Relaxed structures: HfC

In HfC, one Hf atom in 16 was replaced by Na or Bi. All runs used one cell of 32 atoms, in which the atoms and the lattice relaxed.

HfC (Fm-3m), relaxed in vdW-DF3-opt1 (Quantum ESPRESSO):
{"group": "Fm-3m", "cell": {"a": 4.615}, "sites": [["C", "4b", 0, 0, 0.5], ["Hf", "4a", 0, 0, 0]]}

HfC (Fm-3m), relaxed in HISS (our DFT code):
{"group": "Fm-3m", "cell": {"a": 4.634}, "sites": [["C", "4b", 0, 0, 0.5], ["Hf", "4a", 0, 0, 0]]}

Na substituting for Hf in HfC (Fm-3m), 1 in 16, relaxed in r2SCAN (our DFT code):
{"group": "Im-3m", "cell": {"a": 9.303}, "sites": [["C", "8c", 0.25, 0.25, 0.25], ["C", "12d", 0, 0.25, 0.5], ["C", "12e", 0, 0, 0.2616], ["Hf", "6b", 0, 0, 0.5], ["Hf", "24h", 0, 0.2488, 0.2488], ["Na", "2a", 0, 0, 0]]}

Na substituting for Hf in HfC (Fm-3m), 1 in 16, relaxed in PBEsol (our DFT code):
{"group": "Im-3m", "cell": {"a": 9.235}, "sites": [["C", "8c", 0.25, 0.25, 0.25], ["C", "12d", 0, 0.25, 0.5], ["C", "12e", 0, 0, 0.261], ["Hf", "6b", 0, 0, 0.5], ["Hf", "24h", 0, 0.249, 0.249], ["Na", "2a", 0, 0, 0]]}

Na substituting for Hf in HfC (Fm-3m), 1 in 16, relaxed in vdW-DF3-opt1 (Quantum ESPRESSO):
{"group": "Im-3m", "cell": {"a": 9.253}, "sites": [["C", "8c", 0.25, 0.25, 0.25], ["C", "12d", 0, 0.25, 0.5], ["C", "12e", 0, 0, 0.2608], ["Hf", "6b", 0, 0, 0.5], ["Hf", "24h", 0, 0.249, 0.249], ["Na", "2a", 0, 0, 0]]}

Na substituting for Hf in HfC (Fm-3m), 1 in 16, relaxed in r2SCAN+SOC (our DFT code):
{"group": "Im-3m", "cell": {"a": 9.295}, "sites": [["C", "8c", 0.25, 0.25, 0.25], ["C", "12d", 0, 0.25, 0.5], ["C", "12e", 0, 0, 0.2616], ["Hf", "6b", 0, 0, 0.5], ["Hf", "24h", 0, 0.2488, 0.2488], ["Na", "2a", 0, 0, 0]]}

Na substituting for Hf in HfC (Fm-3m), 1 in 16, relaxed in HSE06 (our DFT code):
{"group": "Im-3m", "cell": {"a": 9.305}, "sites": [["C", "8c", 0.25, 0.25, 0.25], ["C", "12d", 0, 0.25, 0.5], ["C", "12e", 0, 0, 0.2618], ["Hf", "6b", 0, 0, 0.5], ["Hf", "24h", 0, 0.2489, 0.2489], ["Na", "2a", 0, 0, 0]]}

Na substituting for Hf in HfC (Fm-3m), 1 in 16, relaxed in HISS (our DFT code):
{"group": "Im-3m", "cell": {"a": 9.291}, "sites": [["C", "8c", 0.25, 0.25, 0.25], ["C", "12d", 0, 0.25, 0.5], ["C", "12e", 0, 0, 0.2621], ["Hf", "6b", 0, 0, 0.5], ["Hf", "24h", 0, 0.2489, 0.2489], ["Na", "2a", 0, 0, 0]]}

Bi substituting for Hf in HfC (Fm-3m), 1 in 16, relaxed in r2SCAN (our DFT code):
{"group": "Im-3m", "cell": {"a": 9.344}, "sites": [["Bi", "2a", 0, 0, 0], ["C", "8c", 0.25, 0.25, 0.25], ["C", "12d", 0, 0.25, 0.5], ["C", "12e", 0, 0, 0.2599], ["Hf", "6b", 0, 0, 0.5], ["Hf", "24h", 0, 0.2514, 0.2514]]}

Bi substituting for Hf in HfC (Fm-3m), 1 in 16, relaxed in PBEsol (our DFT code):
{"group": "Im-3m", "cell": {"a": 9.277}, "sites": [["Bi", "2a", 0, 0, 0], ["C", "8c", 0.25, 0.25, 0.25], ["C", "12d", 0, 0.25, 0.5], ["C", "12e", 0, 0, 0.2599], ["Hf", "6b", 0, 0, 0.5], ["Hf", "24h", 0, 0.2514, 0.2514]]}

Bi substituting for Hf in HfC (Fm-3m), 1 in 16, relaxed in vdW-DF3-opt1 (Quantum ESPRESSO):
{"group": "Im-3m", "cell": {"a": 9.295}, "sites": [["Bi", "2a", 0, 0, 0], ["C", "8c", 0.25, 0.25, 0.25], ["C", "12d", 0, 0.25, 0.5], ["C", "12e", 0, 0, 0.2604], ["Hf", "6b", 0, 0, 0.5], ["Hf", "24h", 0, 0.2514, 0.2514]]}

Bi substituting for Hf in HfC (Fm-3m), 1 in 16, relaxed in r2SCAN+SOC (our DFT code):
{"group": "Im-3m", "cell": {"a": 9.336}, "sites": [["Bi", "2a", 0, 0, 0], ["C", "8c", 0.25, 0.25, 0.25], ["C", "12d", 0, 0.25, 0.5], ["C", "12e", 0, 0, 0.2599], ["Hf", "6b", 0, 0, 0.5], ["Hf", "24h", 0, 0.2515, 0.2515]]}

Bi substituting for Hf in HfC (Fm-3m), 1 in 16, relaxed in HSE06 (our DFT code):
{"group": "Im-3m", "cell": {"a": 9.334}, "sites": [["Bi", "2a", 0, 0, 0], ["C", "8c", 0.25, 0.25, 0.25], ["C", "12d", 0, 0.25, 0.5], ["C", "12e", 0, 0, 0.2579], ["Hf", "6b", 0, 0, 0.5], ["Hf", "24h", 0, 0.2513, 0.2513]]}

Bi substituting for Hf in HfC (Fm-3m), 1 in 16, relaxed in HISS (our DFT code):
{"group": "Im-3m", "cell": {"a": 9.303}, "sites": [["Bi", "2a", 0, 0, 0], ["C", "8c", 0.25, 0.25, 0.25], ["C", "12d", 0, 0.25, 0.5], ["C", "12e", 0, 0, 0.2553], ["Hf", "6b", 0, 0, 0.5], ["Hf", "24h", 0, 0.2512, 0.2512]]}
